Relaxed structures: CdHg2ZnS4

In CdHg2ZnS4, one S atom in 16 was replaced by P, Cl or Sb. All runs used one cell of 32 atoms, in which the atoms and the lattice relaxed.

CdHg2ZnS4 (I-42m), relaxed in vdW-DF3-opt2 (Quantum ESPRESSO):
{"group": "I-42m", "cell": {"a": 5.793, "c": 11.539}, "sites": [["Cd", "2a", 0, 0, 0], ["Hg", "4d", 0, 0.5, 0.25], ["S", "8i", 0.2349, 0.2349, 0.6161], ["Zn", "2b", 0, 0, 0.5]]}

CdHg2ZnS4 (I-42m), relaxed in r2SCAN+D3(BJ)-ATM (our DFT code):
{"group": "I-42m", "cell": {"a": 5.763, "c": 11.459}, "sites": [["Cd", "2a", 0, 0, 0], ["Hg", "4d", 0, 0.5, 0.25], ["S", "8i", 0.2348, 0.2348, 0.6165], ["Zn", "2b", 0, 0, 0.5]]}

P substituting for S in CdHg2ZnS4 (I-42m), 1 in 16, relaxed in r2SCAN (our DFT code):
32
Lattice="5.7568 -5.7568 -0.0018 -5.7369 -5.7369 0 0.0118 -5.7487 -11.6441" pbc="T T T"
Cd 5.746 -11.483 -11.626
Zn 2.905 -8.642 -11.63
S -1.495 -12.999 -10.295
S -4.183 -9.962 -10.291
S 1.526 -9.979 -10.295
S -1.512 -7.29 -10.291
Hg 0.03 -14.364 -8.761
Hg 2.891 -11.504 -8.761
Hg -2.99 -11.616 -8.679
Hg 0.142 -8.484 -8.679
S -1.326 -10.147 -7.259
S 1.374 -12.848 -7.187
S 4.424 -10.161 -7.194
P 1.373 -7.11 -7.079
Zn 0.004 -11.478 -5.858
Cd -2.837 -8.637 -5.868
Cd 2.911 -8.648 -5.816
Zn 0 -5.736 -5.793
S 1.367 -10.173 -4.46
S -1.368 -7.093 -4.455
S 4.437 -7.104 -4.46
S 1.356 -4.369 -4.455
Hg 0.018 -8.623 -2.94
Hg -2.89 -5.766 -2.888
Hg 2.886 -5.755 -2.94
Hg 0.03 -2.846 -2.888
S -1.51 -9.964 -1.372
S 1.535 -7.272 -1.381
S -1.52 -4.217 -1.378
S -4.215 -7.259 -1.308
Zn 2.888 -8.625 -0.024
Cd 0.005 -5.742 -0.024

P substituting for S in CdHg2ZnS4 (I-42m), 1 in 16, relaxed in PBEsol (our DFT code):
32
Lattice="5.7102 -5.7102 -0.0018 -5.6897 -5.6897 0 0.012 -5.7018 -11.5452" pbc="T T T"
Cd 5.702 -11.391 -11.525
Zn 2.882 -8.572 -11.531
S -1.477 -12.893 -10.203
S -4.152 -9.882 -10.199
S 1.513 -9.903 -10.203
S -1.498 -7.227 -10.199
Hg 0.03 -14.251 -8.68
Hg 2.872 -11.41 -8.68
Hg -2.95 -11.512 -8.614
Hg 0.133 -8.429 -8.614
S -1.318 -10.061 -7.199
S 1.367 -12.746 -7.128
S 4.383 -10.072 -7.133
P 1.361 -7.051 -7.029
Zn 0.004 -11.384 -5.807
Cd -2.812 -8.567 -5.816
Cd 2.88 -8.57 -5.769
Zn -0.001 -5.689 -5.744
S 1.361 -10.087 -4.419
S 4.397 -7.051 -4.419
S -1.359 -7.037 -4.414
S 1.348 -4.33 -4.414
Hg 0.016 -8.554 -2.916
Hg -2.865 -5.717 -2.863
Hg 2.865 -5.706 -2.916
Hg 0.027 -2.825 -2.863
S -1.493 -9.887 -1.363
S 1.52 -7.21 -1.376
S -1.504 -4.186 -1.366
S -4.182 -7.197 -1.299
Zn 2.863 -8.553 -0.025
Cd 0.009 -5.698 -0.025

P substituting for S in CdHg2ZnS4 (I-42m), 1 in 16, relaxed in r2SCAN+D3(BJ)-ATM (our DFT code):
32
Lattice="5.7315 -5.7315 -0.0019 -5.7161 -5.7161 0 0.0096 -5.7257 -11.6014" pbc="T T T"
Cd 5.716 -11.432 -11.58
Zn 2.89 -8.606 -11.586
S -1.494 -12.947 -10.257
S -4.168 -9.923 -10.254
S 1.514 -9.938 -10.257
S -1.509 -7.264 -10.254
Hg 0.026 -14.306 -8.729
Hg 2.873 -11.458 -8.729
Hg -2.984 -11.572 -8.646
Hg 0.14 -8.449 -8.646
S 1.365 -12.797 -7.16
S -1.324 -10.109 -7.239
S 4.404 -10.12 -7.17
P 1.365 -7.081 -7.049
Zn -0.001 -11.431 -5.839
Cd -2.825 -8.607 -5.85
Cd 2.899 -8.615 -5.792
Zn -0.004 -5.712 -5.768
S 1.357 -10.133 -4.445
S -1.368 -7.065 -4.439
S 4.417 -7.073 -4.445
S 1.349 -4.348 -4.439
Hg 0.015 -8.588 -2.931
Hg -2.884 -5.746 -2.875
Hg 2.872 -5.731 -2.931
Hg 0.03 -2.832 -2.875
S -1.508 -9.924 -1.368
S 1.526 -7.242 -1.377
S -1.516 -4.2 -1.375
S -4.202 -7.23 -1.299
Zn 2.873 -8.589 -0.025
Cd 0.002 -5.718 -0.025

P substituting for S in CdHg2ZnS4 (I-42m), 1 in 16, relaxed in HSE06 (our DFT code):
32
Lattice="5.7836 -5.7836 -0.0038 -5.7289 -5.7289 0 0.0312 -5.7601 -11.6777" pbc="T T T"
Cd 5.799 -11.528 -11.676
Zn 2.935 -8.664 -11.678
S -1.447 -13.019 -10.311
S -4.172 -9.977 -10.303
S 1.561 -10.011 -10.311
S -1.481 -7.286 -10.303
Hg 0.072 -14.399 -8.786
Hg 2.941 -11.53 -8.786
Hg -2.928 -11.613 -8.734
Hg 0.155 -8.53 -8.734
S -1.315 -10.143 -7.279
S 1.416 -12.874 -7.225
S 4.454 -10.183 -7.22
P 1.405 -7.134 -7.117
Zn 0.048 -11.506 -5.863
Cd -2.838 -8.62 -5.87
Cd 2.944 -8.673 -5.835
Zn 0.016 -5.745 -5.81
S 1.405 -10.181 -4.458
S -1.351 -7.111 -4.452
S 4.452 -7.134 -4.458
S 1.382 -4.378 -4.452
Hg 0.043 -8.638 -2.944
Hg -2.87 -5.76 -2.906
Hg 2.909 -5.772 -2.944
Hg 0.032 -2.859 -2.906
S -1.473 -9.985 -1.382
S 1.554 -7.283 -1.391
S -1.501 -4.227 -1.385
S -4.206 -7.252 -1.334
Zn 2.92 -8.649 -0.025
Cd 0.025 -5.754 -0.031

Cl substituting for S in CdHg2ZnS4 (I-42m), 1 in 16, relaxed in r2SCAN (our DFT code):
32
Lattice="5.8351 -5.8351 -0.0162 -5.8086 -5.8086 0 0.0295 -5.8381 -11.6081" pbc="T T T"
S -1.464 -13.244 -10.287
S 1.627 -10.154 -10.287
S -4.267 -10.086 -10.272
S -1.531 -7.35 -10.272
Hg -2.627 -11.469 -8.944
Hg -0.149 -8.99 -8.944
Hg 0.073 -14.569 -8.692
Hg 2.952 -11.69 -8.692
S 1.391 -13.008 -7.152
S 4.494 -10.302 -7.164
S -1.352 -10.265 -7.1
Cl 1.374 -7.183 -7.069
Zn 0.044 -11.661 -5.799
Cd -2.918 -8.699 -5.784
Cd 3.018 -8.826 -5.712
Zn -0.063 -5.745 -5.685
S 1.382 -10.28 -4.457
S 4.471 -7.191 -4.457
S -1.365 -7.19 -4.431
S 1.381 -4.444 -4.431
Hg 0.011 -8.743 -2.904
Hg -2.899 -5.801 -2.878
Hg 2.934 -5.819 -2.904
Hg -0.007 -2.91 -2.878
S -1.522 -10.095 -1.358
S -4.266 -7.351 -1.351
S 1.572 -7.381 -1.389
S -1.529 -4.28 -1.324
Cd 0.046 -5.855 -0.051
Cd 0.028 -11.645 -0.04
Zn -2.896 -8.721 -0.04
Zn 2.919 -8.728 -0.039

Cl substituting for S in CdHg2ZnS4 (I-42m), 1 in 16, relaxed in PBEsol (our DFT code):
32
Lattice="5.7854 -5.7854 -0.0126 -5.761 -5.761 0 0.0248 -5.7858 -11.504" pbc="T T T"
S -1.459 -13.124 -10.186
S 1.602 -10.063 -10.186
S -4.24 -10.003 -10.176
S -1.519 -7.282 -10.176
Hg -2.621 -11.37 -8.849
Hg -0.152 -8.901 -8.849
Hg 0.063 -14.442 -8.616
Hg 2.92 -11.585 -8.616
S 1.381 -12.903 -7.092
S 4.452 -10.213 -7.107
S -1.345 -10.177 -7.034
Cl 1.366 -7.127 -7.024
Zn 0.044 -11.566 -5.744
Cd 2.994 -8.755 -5.657
Cd -2.897 -8.625 -5.73
Zn -0.058 -5.703 -5.643
S 1.369 -10.189 -4.408
S -1.354 -7.135 -4.388
S 4.428 -7.13 -4.408
S 1.374 -4.407 -4.388
Hg 0.01 -8.666 -2.87
Hg -2.874 -5.753 -2.858
Hg 2.905 -5.771 -2.87
Hg -0.008 -2.887 -2.858
S 1.552 -7.313 -1.369
S -1.508 -10.014 -1.345
S -4.234 -7.288 -1.35
S -1.515 -4.246 -1.321
Cd 0.029 -11.551 -0.039
Zn 2.895 -8.656 -0.032
Zn -2.876 -8.646 -0.038
Cd 0.038 -5.799 -0.042

Cl substituting for S in CdHg2ZnS4 (I-42m), 1 in 16, relaxed in vdW-DF3-opt2 (Quantum ESPRESSO):
32
Lattice="5.8405 -5.8405 -0.0168 -5.8138 -5.8138 0 0.0301 -5.8439 -11.6355" pbc="T T T"
S -1.466 -13.256 -10.313
S 1.629 -10.161 -10.313
S -4.268 -10.101 -10.298
S -1.526 -7.36 -10.298
Hg -2.638 -11.493 -8.944
Hg -0.135 -8.99 -8.944
Hg 0.077 -14.585 -8.719
Hg 2.957 -11.705 -8.719
S 1.39 -13.018 -7.17
S 4.497 -10.311 -7.186
S -1.356 -10.272 -7.108
Cl 1.375 -7.188 -7.109
Zn 0.044 -11.672 -5.814
Cd -2.926 -8.701 -5.798
Cd 3.018 -8.832 -5.734
Zn -0.064 -5.75 -5.704
S 1.381 -10.285 -4.473
S 4.471 -7.195 -4.473
S -1.362 -7.2 -4.447
S 1.386 -4.452 -4.447
Hg 0.013 -8.75 -2.904
Hg -2.898 -5.804 -2.893
Hg 2.936 -5.827 -2.904
Hg -0.01 -2.916 -2.893
S -1.523 -10.105 -1.352
S -4.27 -7.358 -1.361
S 1.574 -7.388 -1.379
S -1.53 -4.284 -1.326
Zn -2.904 -8.724 -0.042
Zn 2.926 -8.74 -0.033
Cd 0.042 -5.856 -0.046
Cd -5.807 -5.82 -0.026

Cl substituting for S in CdHg2ZnS4 (I-42m), 1 in 16, relaxed in r2SCAN+D3(BJ)-ATM (our DFT code):
32
Lattice="5.8131 -5.8131 -0.0168 -5.7853 -5.7853 0 0.0307 -5.8159 -11.5561" pbc="T T T"
S -1.458 -13.193 -10.24
S 1.623 -10.113 -10.24
S -4.248 -10.05 -10.225
S -1.521 -7.323 -10.225
Hg -2.619 -11.43 -8.892
Hg -0.14 -8.952 -8.892
Hg 0.078 -14.513 -8.658
Hg 2.943 -11.648 -8.658
S 1.385 -12.956 -7.122
S 4.478 -10.263 -7.138
S -1.347 -10.223 -7.061
Cl 1.369 -7.154 -7.05
Zn 0.045 -11.615 -5.772
Cd -2.909 -8.661 -5.757
Cd 3.005 -8.79 -5.696
Zn -0.062 -5.723 -5.664
S 1.379 -10.238 -4.439
S -1.356 -7.162 -4.412
S 4.452 -7.164 -4.439
S 1.376 -4.429 -4.412
Hg 0.013 -8.709 -2.89
Hg -2.885 -5.776 -2.868
Hg 2.924 -5.798 -2.89
Hg -0.009 -2.9 -2.868
S -1.514 -10.056 -1.352
S 1.568 -7.353 -1.38
S -4.248 -7.323 -1.349
S -1.522 -4.263 -1.316
Cd 0.031 -11.602 -0.042
Zn -2.885 -8.686 -0.042
Zn 2.91 -8.696 -0.036
Cd 0.046 -5.832 -0.048

Sb substituting for S in CdHg2ZnS4 (I-42m), 1 in 16, spin-polarized, relaxed in r2SCAN (our DFT code):
32
Lattice="5.8146 -5.8146 -0.0154 -5.749 -5.749 0 0.048 -5.797 -11.7563" pbc="T T T"
Zn 2.994 -8.743 -11.754
Cd 5.804 -11.553 -11.744
S -1.373 -13.115 -10.454
S 1.617 -10.125 -10.454
S -4.181 -9.965 -10.433
S -1.533 -7.317 -10.433
Hg -2.835 -11.608 -8.961
Hg 0.11 -8.663 -8.961
Hg 0.124 -14.445 -8.846
Hg 2.947 -11.622 -8.846
S 4.51 -10.259 -7.29
S -1.292 -10.206 -7.306
S 1.436 -12.934 -7.248
Sb 1.43 -7.179 -7.136
Zn 0.058 -11.556 -5.914
Cd -2.82 -8.678 -5.925
Cd 3.099 -8.848 -5.742
Zn -0.089 -5.66 -5.694
S 1.42 -10.286 -4.467
S 4.537 -7.169 -4.467
S -1.408 -7.121 -4.444
S 1.372 -4.341 -4.444
Hg 0.047 -8.688 -3.016
Hg 2.939 -5.796 -3.016
Hg -2.922 -5.816 -2.832
Hg 0.067 -2.827 -2.832
S 1.579 -7.328 -1.477
S -1.485 -10.013 -1.419
S -1.516 -4.233 -1.376
S -4.222 -7.276 -1.224
Zn 2.915 -8.664 -0.093
Cd 0.056 -5.805 -0.116

Sb substituting for S in CdHg2ZnS4 (I-42m), 1 in 16, spin-polarized, relaxed in PBEsol (our DFT code):
32
Lattice="5.762 -5.762 -0.0147 -5.7009 -5.7009 0 0.045 -5.746 -11.6684" pbc="T T T"
Cd 5.754 -11.455 -11.655
Zn 2.963 -8.664 -11.666
S -1.363 -13 -10.369
S 1.598 -10.039 -10.369
S -4.15 -9.882 -10.349
S -1.52 -7.252 -10.349
Hg -2.8 -11.496 -8.9
Hg 0.094 -8.602 -8.9
Hg 0.118 -14.323 -8.776
Hg 2.922 -11.519 -8.776
S -1.289 -10.113 -7.259
S 1.421 -12.823 -7.198
S 4.465 -10.166 -7.24
Sb 1.409 -7.11 -7.089
Zn 0.052 -11.454 -5.872
Cd -2.8 -8.602 -5.882
Cd 3.065 -8.766 -5.702
Zn -0.095 -5.606 -5.64
S 1.406 -10.191 -4.433
S -1.401 -7.066 -4.407
S 4.49 -7.107 -4.433
S 1.365 -4.3 -4.407
Hg 0.042 -8.614 -2.989
Hg 2.913 -5.743 -2.989
Hg -2.896 -5.762 -2.815
Hg 0.061 -2.805 -2.815
S 1.559 -7.259 -1.469
S -1.47 -9.932 -1.408
S -1.501 -4.2 -1.368
S -4.189 -7.213 -1.221
Zn 2.886 -8.587 -0.092
Cd 0.054 -5.755 -0.11

Sb substituting for S in CdHg2ZnS4 (I-42m), 1 in 16, spin-polarized, relaxed in r2SCAN+D3(BJ)-ATM (our DFT code):
32
Lattice="5.7895 -5.7895 -0.0156 -5.7257 -5.7257 0 0.0474 -5.7731 -11.7135" pbc="T T T"
Cd 5.774 -11.5 -11.698
Zn 2.982 -8.708 -11.708
S -1.367 -13.06 -10.416
S 1.609 -10.085 -10.416
S -4.163 -9.923 -10.394
S -1.529 -7.288 -10.394
Hg -2.825 -11.562 -8.929
Hg 0.111 -8.626 -8.929
Hg 0.124 -14.384 -8.813
Hg 2.933 -11.575 -8.813
S -1.287 -10.164 -7.285
S 4.492 -10.217 -7.267
S 1.429 -12.88 -7.22
Sb 1.423 -7.149 -7.106
Zn 0.055 -11.506 -5.896
Cd -2.806 -8.645 -5.908
Cd 3.089 -8.814 -5.718
Zn -0.091 -5.635 -5.669
S 1.412 -10.246 -4.451
S 4.52 -7.138 -4.451
S -1.407 -7.09 -4.428
S 1.364 -4.319 -4.428
Hg 0.044 -8.651 -3.01
Hg 2.925 -5.77 -3.01
Hg -2.915 -5.794 -2.818
Hg 0.069 -2.811 -2.818
S 1.572 -7.297 -1.476
S -1.481 -9.97 -1.417
S -1.51 -4.215 -1.373
S -4.206 -7.245 -1.21
Zn 2.902 -8.627 -0.095
Cd 0.055 -5.781 -0.119
